Relaxed structures: Pb3O4

In Pb3O4, one Pb atom in 12 (site 1 of 2) was replaced by V, Co or Nb. All runs used one cell of 28 atoms, in which the atoms and the lattice relaxed.

V substituting for Pb (site 1 of 2) in Pb3O4 (Pbam), 1 in 12, spin-polarized, relaxed in r2SCAN:
{"group": "C2/m", "cell": {"a": 13.799, "b": 6.797, "c": 9.839, "beta": 91.27}, "sites": [["O", "4i", 0.0755, 0, 0.8393], ["O", "4i", 0.077, 0.5, 0.8027], ["O", "4i", 0.1653, 0.5, 0.3051], ["O", "4i", 0.1768, 0, 0.3085], ["O", "8j", 0.0745, 0.2116, 0.0837], ["O", "8j", 0.1719, 0.2426, 0.5924], ["Pb", "2b", 0, 0.5, 0], ["Pb", "4i", 0.2449, 0.5, 0.4997], ["Pb", "8j", 0.0071, 0.2391, 0.6958], ["Pb", "8j", 0.2398, 0.2492, 0.1837], ["V", "2a", 0, 0, 0]]}

V substituting for Pb (site 1 of 2) in Pb3O4 (Pbam), 1 in 12, spin-polarized, relaxed in PBEsol:
{"group": "C2/m", "cell": {"a": 13.406, "b": 6.791, "c": 9.827, "beta": 91.07}, "sites": [["O", "4i", 0.0754, 0, 0.8369], ["O", "4i", 0.0773, 0.5, 0.7987], ["O", "4i", 0.1662, 0.5, 0.3025], ["O", "4i", 0.1795, 0, 0.305], ["O", "8j", 0.0787, 0.209, 0.0803], ["O", "8j", 0.1668, 0.2417, 0.5893], ["Pb", "2b", 0, 0.5, 0], ["Pb", "4i", 0.2445, 0.5, 0.4999], ["Pb", "8j", 0.0047, 0.2389, 0.3038], ["Pb", "8j", 0.2469, 0.25, 0.8168], ["V", "2a", 0, 0, 0]]}

V substituting for Pb (site 1 of 2) in Pb3O4 (Pbam), 1 in 12, spin-polarized, relaxed in r2SCAN+rVV10:
{"group": "C2/m", "cell": {"a": 13.49, "b": 6.763, "c": 9.762, "beta": 91.06}, "sites": [["O", "4i", 0.0742, 0, 0.8355], ["O", "4i", 0.0756, 0.5, 0.7987], ["O", "4i", 0.1669, 0.5, 0.3021], ["O", "4i", 0.18, 0, 0.3048], ["O", "8j", 0.078, 0.2123, 0.0811], ["O", "8j", 0.168, 0.2416, 0.5899], ["Pb", "2b", 0, 0.5, 0], ["Pb", "4i", 0.2443, 0.5, 0.4999], ["Pb", "8j", 0.0022, 0.2394, 0.3068], ["Pb", "8j", 0.25, 0.2501, 0.8186], ["V", "2a", 0, 0, 0]]}

Co substituting for Pb (site 1 of 2) in Pb3O4 (Pbam), 1 in 12, spin-polarized, relaxed in r2SCAN:
{"group": "C2/m", "cell": {"a": 13.836, "b": 6.732, "c": 9.781, "beta": 91.57}, "sites": [["Co", "2a", 0, 0, 0], ["O", "4i", 0.0724, 0, 0.8407], ["O", "4i", 0.0767, 0.5, 0.8118], ["O", "4i", 0.1652, 0.5, 0.3024], ["O", "4i", 0.1749, 0, 0.3075], ["O", "8j", 0.0728, 0.2208, 0.0836], ["O", "8j", 0.173, 0.2433, 0.5949], ["Pb", "2b", 0, 0.5, 0], ["Pb", "4i", 0.2451, 0.5, 0.4994], ["Pb", "8j", 0.0047, 0.2398, 0.6979], ["Pb", "8j", 0.2401, 0.2488, 0.1818]]}

Co substituting for Pb (site 1 of 2) in Pb3O4 (Pbam), 1 in 12, spin-polarized, relaxed in PBEsol:
{"group": "C2/m", "cell": {"a": 13.412, "b": 6.712, "c": 9.737, "beta": 90.81}, "sites": [["Co", "2a", 0, 0, 0], ["O", "4i", 0.0727, 0, 0.8368], ["O", "4i", 0.0777, 0.5, 0.8048], ["O", "4i", 0.1662, 0.5, 0.2999], ["O", "4i", 0.1789, 0, 0.3039], ["O", "8j", 0.0769, 0.2168, 0.0793], ["O", "8j", 0.1677, 0.241, 0.5927], ["Pb", "2b", 0, 0.5, 0], ["Pb", "4i", 0.2437, 0.5, 0.5], ["Pb", "8j", 0.0072, 0.2391, 0.3038], ["Pb", "8j", 0.2444, 0.2497, 0.8198]]}

Co substituting for Pb (site 1 of 2) in Pb3O4 (Pbam), 1 in 12, spin-polarized, relaxed in r2SCAN+rVV10:
{"group": "C2/m", "cell": {"a": 13.511, "b": 6.696, "c": 9.708, "beta": 91.1}, "sites": [["Co", "2a", 0, 0, 0], ["O", "4i", 0.0714, 0, 0.8363], ["O", "4i", 0.0759, 0.5, 0.8069], ["O", "4i", 0.1674, 0.5, 0.2997], ["O", "4i", 0.1787, 0, 0.304], ["O", "8j", 0.0763, 0.2207, 0.0804], ["O", "8j", 0.1689, 0.2419, 0.5926], ["Pb", "2b", 0, 0.5, 0], ["Pb", "4i", 0.2443, 0.5, 0.4998], ["Pb", "8j", 0.0043, 0.2398, 0.305], ["Pb", "8j", 0.2487, 0.2502, 0.8205]]}

Nb substituting for Pb (site 1 of 2) in Pb3O4 (Pbam), 1 in 12, spin-polarized, relaxed in r2SCAN:
{"group": "C2/m", "cell": {"a": 13.859, "b": 6.892, "c": 9.931, "beta": 90.61}, "sites": [["Nb", "2a", 0, 0, 0], ["O", "4i", 0.0755, 0.5, 0.7973], ["O", "4i", 0.0771, 0, 0.8266], ["O", "4i", 0.1691, 0.5, 0.3082], ["O", "4i", 0.1778, 0, 0.3109], ["O", "8j", 0.0776, 0.2145, 0.0855], ["O", "8j", 0.1717, 0.2446, 0.5908], ["Pb", "2b", 0, 0.5, 0], ["Pb", "4i", 0.2464, 0.5, 0.4996], ["Pb", "8j", 0.0098, 0.2418, 0.69], ["Pb", "8j", 0.2405, 0.2491, 0.1876]]}

Nb substituting for Pb (site 1 of 2) in Pb3O4 (Pbam), 1 in 12, spin-polarized, relaxed in PBEsol:
{"group": "C2/m", "cell": {"a": 13.493, "b": 6.877, "c": 9.917, "beta": 90.65}, "sites": [["Nb", "2a", 0, 0, 0], ["O", "4i", 0.0751, 0.5, 0.7954], ["O", "4i", 0.077, 0, 0.8257], ["O", "4i", 0.1693, 0.5, 0.3055], ["O", "4i", 0.1789, 0, 0.3077], ["O", "8j", 0.0811, 0.2147, 0.0832], ["O", "8j", 0.1673, 0.2445, 0.5882], ["Pb", "2b", 0, 0.5, 0], ["Pb", "4i", 0.2464, 0.5, 0.4997], ["Pb", "8j", 0.0016, 0.2418, 0.3087], ["Pb", "8j", 0.2484, 0.2505, 0.8126]]}

Nb substituting for Pb (site 1 of 2) in Pb3O4 (Pbam), 1 in 12, spin-polarized, relaxed in r2SCAN+rVV10:
{"group": "C2/m", "cell": {"a": 13.552, "b": 6.859, "c": 9.854, "beta": 90.59}, "sites": [["Nb", "2a", 0, 0, 0], ["O", "4i", 0.0737, 0.5, 0.7938], ["O", "4i", 0.0759, 0, 0.8233], ["O", "4i", 0.1704, 0.5, 0.3048], ["O", "4i", 0.18, 0, 0.3074], ["O", "8j", 0.0808, 0.2152, 0.0835], ["O", "8j", 0.1681, 0.2441, 0.5883], ["Pb", "2b", 0, 0.5, 0], ["Pb", "4i", 0.2461, 0.5, 0.4996], ["Pb", "8j", 0.0009, 0.2422, 0.6878], ["Pb", "8j", 0.2493, 0.2494, 0.1853]]}
